Relaxed structures: CuS

One point defect at a time was put into CuS: S vacancy (4-fold site); S vacancy (5-fold site). The perfect cell has 36 atoms. Its lattice was held, and the atoms relaxed.

CuS (P63/mmc), relaxed in r2SCAN (VASP):
{"group": "P6_3/mmc", "cell": {"a": 3.77, "c": 16.33}, "sites": [["Cu", "2d", "1/3", "2/3", 0.75], ["Cu", "4f", "1/3", "2/3", 0.1069], ["S", "2c", "1/3", "2/3", 0.25], ["S", "4e", 0, 0, 0.0641]]}

A neutral S vacancy (4-fold site) in CuS (P63/mmc), 36-atom cell, relaxed in r2SCAN (VASP):
{"group": "P31m", "cell": {"a": 6.531, "c": 16.33}, "sites": [["Cu", "3c", 0, 0.2938, 0.4047], ["Cu", "3c", 0, 0.3304, 0.731], ["Cu", "3c", 0, 0.3325, 0.1116], ["Cu", "3c", 0, 0.6677, 0.8919], ["Cu", "3c", 0, 0.6698, 0.2736], ["Cu", "3c", 0, 0.7062, 0.5987], ["S", "1a", 0, 0, 0.0664], ["S", "1a", 0, 0, 0.5019], ["S", "1a", 0, 0, 0.9373], ["S", "2b", "1/3", "2/3", 0.0664], ["S", "2b", "1/3", "2/3", 0.4385], ["S", "2b", "1/3", "2/3", 0.5652], ["S", "2b", "1/3", "2/3", 0.9371], ["S", "3c", 0, 0.3347, 0.2566], ["S", "3c", 0, 0.6655, 0.7469]]}

A neutral S vacancy (4-fold site) in CuS (P63/mmc), 36-atom cell, relaxed in PBEsol (VASP):
{"group": "P31m", "cell": {"a": 6.483, "c": 16.183}, "sites": [["Cu", "3c", 0, 0.2874, 0.4032], ["Cu", "3c", 0, 0.3277, 0.7215], ["Cu", "3c", 0, 0.3326, 0.1123], ["Cu", "3c", 0, 0.6674, 0.8914], ["Cu", "3c", 0, 0.6722, 0.2823], ["Cu", "3c", 0, 0.7132, 0.6005], ["S", "1a", 0, 0, 0.0673], ["S", "1a", 0, 0, 0.5017], ["S", "1a", 0, 0, 0.9364], ["S", "2b", "1/3", "2/3", 0.0674], ["S", "2b", "1/3", "2/3", 0.4378], ["S", "2b", "1/3", "2/3", 0.566], ["S", "2b", "1/3", "2/3", 0.9363], ["S", "3c", 0, 0.3369, 0.2563], ["S", "3c", 0, 0.663, 0.7474]]}

A neutral S vacancy (5-fold site) in CuS (P63/mmc), 36-atom cell, relaxed in r2SCAN (VASP):
{"group": "P-62m", "cell": {"a": 6.531, "c": 16.33}, "sites": [["Cu", "1a", 0, 0, 0], ["Cu", "2c", "1/3", "2/3", 0], ["Cu", "2e", 0, 0, 0.3721], ["Cu", "3g", 0, 0.7612, 0.5], ["Cu", "4h", "1/3", "2/3", 0.3622], ["Cu", "6i", 0, 0.6638, 0.1453], ["S", "2d", "1/3", "2/3", 0.5], ["S", "3f", 0, 0.6667, 0], ["S", "6i", 0, 0.3308, 0.1898], ["S", "6i", 0, 0.3316, 0.3187]]}

A neutral S vacancy (5-fold site) in CuS (P63/mmc), 36-atom cell, relaxed in PBEsol (VASP):
{"group": "P-62m", "cell": {"a": 6.483, "c": 16.183}, "sites": [["Cu", "1a", 0, 0, 0], ["Cu", "2c", "1/3", "2/3", 0], ["Cu", "2e", 0, 0, 0.373], ["Cu", "3g", 0, 0.7548, 0.5], ["Cu", "4h", "1/3", "2/3", 0.3619], ["Cu", "6i", 0, 0.6635, 0.1449], ["S", "2d", "1/3", "2/3", 0.5], ["S", "3f", 0, 0.6667, 0], ["S", "6i", 0, 0.3304, 0.1892], ["S", "6i", 0, 0.3307, 0.3198]]}
